Relaxed structures: CsBr2F

Biaxial strain was applied to CsBr2F in the (001) plane. Positive strain is tensile. Indices refer to the conventional cell of the ordered crystal (P4/mmm). The atoms and the rest of the lattice relaxed, so that the only stress is the imposed one.

CsBr2F (P4/mmm), relaxed in r2SCAN (VASP):
{"group": "P4/mmm", "cell": {"a": 4.271, "c": 7.324}, "sites": [["Br", "2h", 0.5, 0.5, 0.3383], ["Cs", "1a", 0, 0, 0], ["F", "1c", 0.5, 0.5, 0]]}

CsBr2F (P4/mmm), relaxed in WC (ABINIT):
{"group": "P4/mmm", "cell": {"a": 4.281, "c": 7.23}, "sites": [["Br", "2h", 0.5, 0.5, 0.3355], ["Cs", "1a", 0, 0, 0], ["F", "1c", 0.5, 0.5, 0]]}

CsBr2F (P4/mmm), relaxed in AM05 (SIESTA):
{"group": "P4/mmm", "cell": {"a": 4.304, "c": 7.282}, "sites": [["Br", "2h", 0.5, 0.5, 0.3353], ["Cs", "1a", 0, 0, 0], ["F", "1c", 0.5, 0.5, 0]]}

CsBr2F (P4/mmm), +1% biaxial strain in the (001) plane, relaxed in r2SCAN (VASP):
{"group": "P4/mmm", "cell": {"a": 4.314, "c": 7.314}, "sites": [["Br", "2h", 0.5, 0.5, 0.3379], ["Cs", "1a", 0, 0, 0], ["F", "1c", 0.5, 0.5, 0]]}

CsBr2F (P4/mmm), +1% biaxial strain in the (001) plane, relaxed in PBEsol (Quantum ESPRESSO):
{"group": "P4/mmm", "cell": {"a": 4.281, "c": 7.209}, "sites": [["Br", "2h", 0.5, 0.5, 0.3353], ["Cs", "1a", 0, 0, 0], ["F", "1c", 0.5, 0.5, 0]]}

CsBr2F (P4/mmm), +1% biaxial strain in the (001) plane, relaxed in AM05 (SIESTA):
{"group": "P4/mmm", "cell": {"a": 4.347, "c": 7.272}, "sites": [["Br", "2h", 0.5, 0.5, 0.3349], ["Cs", "1a", 0, 0, 0], ["F", "1c", 0.5, 0.5, 0]]}

CsBr2F (P4/mmm), +2% biaxial strain in the (001) plane, relaxed in r2SCAN (VASP):
{"group": "P4/mmm", "cell": {"a": 4.356, "c": 7.302}, "sites": [["Br", "2h", 0.5, 0.5, 0.3375], ["Cs", "1a", 0, 0, 0], ["F", "1c", 0.5, 0.5, 0]]}

CsBr2F (P4/mmm), +2% biaxial strain in the (001) plane, relaxed in PBEsol (Quantum ESPRESSO):
{"group": "P4/mmm", "cell": {"a": 4.323, "c": 7.2}, "sites": [["Br", "2h", 0.5, 0.5, 0.335], ["Cs", "1a", 0, 0, 0], ["F", "1c", 0.5, 0.5, 0]]}

CsBr2F (P4/mmm), +2% biaxial strain in the (001) plane, relaxed in AM05 (SIESTA):
{"group": "P4/mmm", "cell": {"a": 4.39, "c": 7.263}, "sites": [["Br", "2h", 0.5, 0.5, 0.3346], ["Cs", "1a", 0, 0, 0], ["F", "1c", 0.5, 0.5, 0]]}

CsBr2F (P4/mmm), +3% biaxial strain in the (001) plane, relaxed in r2SCAN (VASP):
{"group": "P4/mmm", "cell": {"a": 4.399, "c": 7.292}, "sites": [["Br", "2h", 0.5, 0.5, 0.3371], ["Cs", "1a", 0, 0, 0], ["F", "1c", 0.5, 0.5, 0]]}

CsBr2F (P4/mmm), +3% biaxial strain in the (001) plane, relaxed in PBEsol (Quantum ESPRESSO):
{"group": "P4/mmm", "cell": {"a": 4.366, "c": 7.191}, "sites": [["Br", "2h", 0.5, 0.5, 0.3346], ["Cs", "1a", 0, 0, 0], ["F", "1c", 0.5, 0.5, 0]]}

CsBr2F (P4/mmm), +3% biaxial strain in the (001) plane, relaxed in WC (ABINIT):
{"group": "P4/mmm", "cell": {"a": 4.41, "c": 7.205}, "sites": [["Br", "2h", 0.5, 0.5, 0.3345], ["Cs", "1a", 0, 0, 0], ["F", "1c", 0.5, 0.5, 0]]}

CsBr2F (P4/mmm), +3% biaxial strain in the (001) plane, relaxed in AM05 (SIESTA):
{"group": "P4/mmm", "cell": {"a": 4.433, "c": 7.253}, "sites": [["Br", "2h", 0.5, 0.5, 0.3342], ["Cs", "1a", 0, 0, 0], ["F", "1c", 0.5, 0.5, 0]]}

CsBr2F (P4/mmm), +3% biaxial strain in the (001) plane, other dimensions held, relaxed in r2SCAN (VASP):
{"group": "P4/mmm", "cell": {"a": 4.399, "c": 7.327}, "sites": [["Br", "2h", 0.5, 0.5, 0.3377], ["Cs", "1a", 0, 0, 0], ["F", "1c", 0.5, 0.5, 0]]}

CsBr2F (P4/mmm), +3% biaxial strain in the (001) plane, other dimensions held, relaxed in PBEsol (Quantum ESPRESSO):
{"group": "P4/mmm", "cell": {"a": 4.366, "c": 7.219}, "sites": [["Br", "2h", 0.5, 0.5, 0.3351], ["Cs", "1a", 0, 0, 0], ["F", "1c", 0.5, 0.5, 0]]}

CsBr2F (P4/mmm), +3% biaxial strain in the (001) plane, other dimensions held, relaxed in AM05 (SIESTA):
{"group": "P4/mmm", "cell": {"a": 4.433, "c": 7.283}, "sites": [["Br", "2h", 0.5, 0.5, 0.3347], ["Cs", "1a", 0, 0, 0], ["F", "1c", 0.5, 0.5, 0]]}
